Relaxed structures: CuP2O4H4

The amount of Si in CuP2O4H4 was varied, by putting it in place of one P atom in cells of 44 and 22 atoms. In each cell the atoms and the lattice relaxed.

CuP2O4H4 (P21/c), spin-polarized, relaxed in HSE06+D3(BJ) (our DFT code):
{"group": "P2_1/c", "cell": {"a": 7.006, "b": 5.317, "c": 6.151, "beta": 98.38}, "sites": [["Cu", "2a", 0, 0, 0], ["H", "4e", 0.3081, 0.0785, 0.4654], ["H", "4e", 0.4411, 0.5256, 0.3024], ["O", "4e", 0.1087, 0.1022, 0.7369], ["O", "4e", 0.2373, 0.6772, 0.6058], ["P", "4e", 0.2692, 0.546, 0.1548]]}

CuP2O4H4 (P21/c), spin-polarized, relaxed in LDA+U (SIESTA):
{"group": "P2_1/c", "cell": {"a": 6.742, "b": 5.073, "c": 5.946, "beta": 96.95}, "sites": [["Cu", "2a", 0, 0, 0], ["H", "4e", 0.2977, 0.0947, 0.4205], ["H", "4e", 0.4521, 0.0098, 0.7799], ["O", "4e", 0.0934, 0.1115, 0.7143], ["O", "4e", 0.2565, 0.6659, 0.5902], ["P", "4e", 0.2715, 0.5341, 0.1292]]}

Si substituting for P in CuP2O4H4 (P21/c), 12.5% Si, spin-polarized, relaxed in r2SCAN+D3(BJ) (our DFT code):
44
Lattice="-0.9205 5.2721 6.0592 -0.9111 -5.2778 6.0652 6.1229 -0.0078 6.066" pbc="T T T"
H 1.621 0.538 2.883
Cu -0.449 -2.634 3.033
O 1.124 -1.686 3.655
P 1.257 -0.224 4.006
O -0.005 0.522 4.498
H 2.315 -0.081 4.914
H 1.446 -3.122 5.828
H 1.259 2.274 5.843
Cu -0.895 -0.015 6.05
Cu -0.886 -5.158 6.14
O 0.616 -0.798 6.637
O 0.663 4.405 6.751
Si 0.862 -2.389 6.975
P 0.813 2.917 7.006
H 2.829 0.109 7.204
O -0.401 -3.245 7.493
O -0.41 2.131 7.469
O 5.106 -0.548 7.689
H 1.872 2.762 7.913
H 1.977 -2.24 7.96
P 3.871 0.224 8.135
O 4.037 1.704 8.44
H 0.756 0.367 8.859
Cu 5.668 2.576 9.051
H 3.388 -0.444 9.271
O 0.164 -1.757 9.787
P 0.314 -0.267 10.03
H 2.409 -2.773 10.231
H 2.395 2.385 10.366
O -0.911 0.514 10.49
O 4.677 -2.099 10.692
O 4.684 3.107 10.689
H 1.376 -0.111 10.936
P 3.454 -2.879 11.163
P 3.499 2.336 11.232
O 3.619 -4.354 11.482
O 3.676 0.833 11.518
H 2.982 -2.196 12.295
H 3.085 2.984 12.399
H 2.001 0.033 13.318
O 4.324 -0.568 13.678
P 3.081 0.187 14.199
O 3.211 1.659 14.508
H 2.734 -0.543 15.345

Si substituting for P in CuP2O4H4 (P21/c), 12.5% Si, spin-polarized, relaxed in rVV10 (our DFT code):
44
Lattice="-0.9766 5.3884 6.1484 -0.9164 -5.3998 6.167 6.0846 -0.0447 6.1247" pbc="T T T"
H 1.653 0.487 2.896
O 1.158 -1.743 3.728
P 1.278 -0.246 4.05
O 0.009 0.519 4.538
H 2.347 -0.098 4.962
H 1.199 2.341 5.91
H 1.381 -3.208 5.964
Cu -0.923 -0.017 6.147
Cu -0.903 -5.309 6.22
O 0.632 -0.824 6.782
O 0.629 4.504 6.843
Si 0.859 -2.423 7.126
P 0.783 2.991 7.096
H 2.732 0.079 7.34
O -0.432 -3.293 7.647
O -0.439 2.184 7.588
O 5.057 -0.591 7.76
H 1.874 2.851 7.989
H 1.993 -2.334 8.107
P 3.818 0.196 8.242
O 3.969 1.711 8.516
H 0.666 0.337 8.956
Cu 5.594 2.601 9.166
Cu -1.419 2.694 9.236
H 3.392 -0.468 9.418
O 0.138 -1.815 9.943
P 0.267 -0.289 10.16
H 2.324 -2.885 10.407
H 2.273 2.43 10.492
O -0.967 0.501 10.647
O 4.626 -2.198 10.83
O 4.597 3.137 10.796
H 1.36 -0.133 11.049
P 3.397 -2.995 11.324
P 3.395 2.343 11.352
O 3.553 -4.5 11.623
O 3.566 0.823 11.622
H 2.962 -2.315 12.487
H 3.022 3.01 12.539
H 1.863 0.038 13.516
O 4.199 -0.609 13.879
P 2.959 0.178 14.401
O 3.097 1.68 14.687
H 2.594 -0.526 15.574

Si substituting for P in CuP2O4H4 (P21/c), 12.5% Si, spin-polarized, relaxed in HSE06+D3(BJ) (our DFT code):
44
Lattice="-0.9271 5.3219 6.054 -0.9199 -5.3381 6.0688 6.0784 -0.0117 6.0506" pbc="T T T"
H 1.606 0.533 2.928
O 1.112 -1.696 3.666
P 1.254 -0.247 4.04
O -0.002 0.495 4.542
H 2.312 -0.114 4.945
H 1.431 -3.112 5.823
H 1.254 2.33 5.842
Cu -0.904 -0.024 6.05
Cu -0.89 -5.203 6.151
O 0.574 -0.818 6.636
O 0.646 4.442 6.759
Si 0.848 -2.408 6.989
P 0.813 2.961 7.011
H 2.772 0.115 7.179
O -0.397 -3.276 7.507
O -0.391 2.161 7.481
O 5.038 -0.554 7.654
H 1.879 2.81 7.909
H 1.965 -2.236 7.96
P 3.815 0.221 8.108
O 3.993 1.691 8.423
H 0.757 0.349 8.872
Cu 5.615 2.593 9.029
Cu -1.378 2.658 9.089
H 3.33 -0.446 9.241
O 0.132 -1.762 9.785
P 0.306 -0.283 10.039
H 2.346 -2.832 10.206
H 2.337 2.359 10.362
O -0.9 0.512 10.505
O 4.612 3.116 10.647
O 4.599 -2.136 10.655
H 1.37 -0.144 10.942
P 3.393 -2.927 11.134
P 3.452 2.333 11.21
O 3.578 -4.392 11.46
O 3.655 0.836 11.499
H 2.918 -2.25 12.266
H 3.048 2.971 12.384
H 1.945 0.041 13.283
O 4.264 -0.562 13.622
P 3.03 0.191 14.156
O 3.172 1.651 14.478
H 2.699 -0.551 15.298

Si substituting for P in CuP2O4H4 (P21/c), 12.5% Si, spin-polarized, relaxed in LDA+U (SIESTA):
44
Lattice="-0.7809 5.0756 5.8532 -0.84 -5.1218 5.8842 5.8875 0.0175 5.9432" pbc="T T T"
H 1.684 0.474 2.496
P 1.339 -0.198 3.715
O 0.067 0.548 4.191
H 2.43 0.012 4.628
H 1.221 2.046 5.4
Cu -0.839 -5.063 5.93
Cu -0.774 -0.005 5.864
O 0.864 -0.804 6.386
O 0.852 4.225 6.404
P 0.902 2.703 6.632
Si 0.905 -2.387 6.686
O -0.372 1.975 7.125
O -0.396 -3.21 7.174
H 2.625 -0.015 7.152
H 2.004 2.463 7.524
H 2.174 -2.559 7.605
O 4.984 -0.574 7.614
P 3.714 0.176 8.075
H 0.806 0.428 8.339
O 3.81 1.694 8.334
O 3.801 -3.379 8.351
Cu 5.463 -2.529 8.893
Cu 5.487 2.507 8.856
O 0.404 -1.745 9.324
H 3.339 -0.487 9.291
O 0.463 3.361 9.318
P 0.456 -0.219 9.57
O -0.819 0.506 10.052
H 2.253 2.563 10.133
H 2.248 -2.466 10.157
H 1.544 0.011 10.487
O 4.634 3.099 10.508
O 4.619 -1.974 10.568
P 3.374 2.357 11.014
P 3.344 -2.699 11.061
O 3.393 -4.222 11.288
O 3.455 0.836 11.255
H 0.659 1.857 11.365
H 3.046 3.028 12.237
H 3.014 -2.039 12.288
H 1.86 -0.047 13.06
O 4.236 -0.558 13.473
P 2.962 0.166 13.962
H 2.632 -0.489 15.192

Si substituting for P in CuP2O4H4 (P21/c), 25% Si, spin-polarized, relaxed in r2SCAN+D3(BJ) (our DFT code) (doubtful):
22
Lattice="-0.1248 5.2889 -0.0331 -0.8826 -0.0166 6.0625 7.0041 -0.1571 0.0363" pbc="T T T"
Cu 0.053 0.086 0.062
H 4.843 2.976 0.175
O 1.473 4.486 0.591
Si 1.723 2.954 0.984
H 3.721 0.001 1.273
O 0.418 2.075 1.482
O 5.894 4.57 1.633
H 2.867 2.906 1.934
P 4.814 0.067 2.152
O 4.987 1.573 2.404
H 1.684 0.359 2.754
Cu 6.501 2.442 3.016
H 4.257 4.737 3.299
O 0.98 3.501 3.599
P 1.109 5.011 3.884
H 3.262 2.284 4.229
O 0.007 0.487 4.377
O 5.553 2.977 4.565
H 2.166 5.085 4.802
P 4.344 2.206 5.121
O 4.54 0.749 5.483
H 1.273 2.1 5.887

Si substituting for P in CuP2O4H4 (P21/c), 25% Si, spin-polarized, relaxed in rVV10 (our DFT code):
22
Lattice="-0.1183 5.4056 -0.0323 -0.9327 -0.0177 6.1593 6.9985 -0.1525 -0.0218" pbc="T T T"
Cu 0.043 0.069 0.046
H 4.857 3.008 0.149
O 1.499 4.597 0.617
Si 1.734 3.032 0.99
H 3.653 0.01 1.263
O 0.425 2.139 1.498
O 5.867 4.683 1.583
H 2.89 2.997 1.943
P 4.774 0.08 2.128
O 4.938 1.612 2.369
H 1.64 0.346 2.787
Cu 6.476 2.503 3.011
H 4.259 4.86 3.3
O 0.99 3.576 3.681
P 1.103 5.112 3.944
H 3.177 2.349 4.275
O -0.02 0.483 4.451
O 5.5 3.04 4.592
H 2.182 5.203 4.855
P 4.28 2.251 5.157
O 4.46 0.76 5.486
H 1.222 2.186 5.968

Si substituting for P in CuP2O4H4 (P21/c), 25% Si, spin-polarized, relaxed in HSE06+D3(BJ) (our DFT code):
22
Lattice="-0.1436 5.3945 -0.0018 -0.9156 0.0214 6.0815 6.9165 -0.1873 -0.0156" pbc="T T T"
Cu 0.043 0.048 0.026
H 4.752 2.967 0.099
O 1.441 4.554 0.594
Si 1.719 3.053 1.05
H 3.636 0.04 1.25
O 0.425 2.183 1.584
O 5.776 4.68 1.592
H 2.851 3.059 2.015
P 4.746 0.089 2.104
O 4.935 1.594 2.346
H 1.62 0.304 2.727
Cu 6.389 2.487 3.002
H 4.191 4.887 3.298
O 0.903 3.591 3.675
P 1.043 5.106 3.915
H 3.124 2.289 4.183
O -0.019 0.495 4.379
O 5.4 3.006 4.492
H 2.115 5.188 4.81
P 4.211 2.227 5.066
O 4.432 0.783 5.439
H 1.228 2.175 6.017

Si substituting for P in CuP2O4H4 (P21/c), 25% Si, spin-polarized, relaxed in LDA+U (SIESTA):
22
Lattice="-0.123 5.1539 -0.0299 -0.8243 -0.0129 5.8434 6.6872 -0.1581 0.056" pbc="T T T"
Cu 0.043 0.08 0.049
H 4.617 2.925 0.419
O 1.558 4.418 0.497
Si 1.698 2.849 0.867
O 0.353 2.005 1.323
H 3.272 5.035 1.284
O 5.66 4.384 1.662
H 2.897 2.695 1.788
P 4.542 -0.004 2.194
H 1.597 0.437 2.436
O 4.655 1.536 2.41
Cu -0.471 2.528 2.894
O 1.088 3.409 3.389
H 4.081 4.527 3.408
P 1.125 4.953 3.642
O -0.035 0.514 4.131
H 3.002 2.378 4.157
O 5.371 2.926 4.548
H 2.338 -0.033 4.595
P 4.101 2.184 5.066
O 4.207 0.677 5.347
H 1.227 1.978 5.498
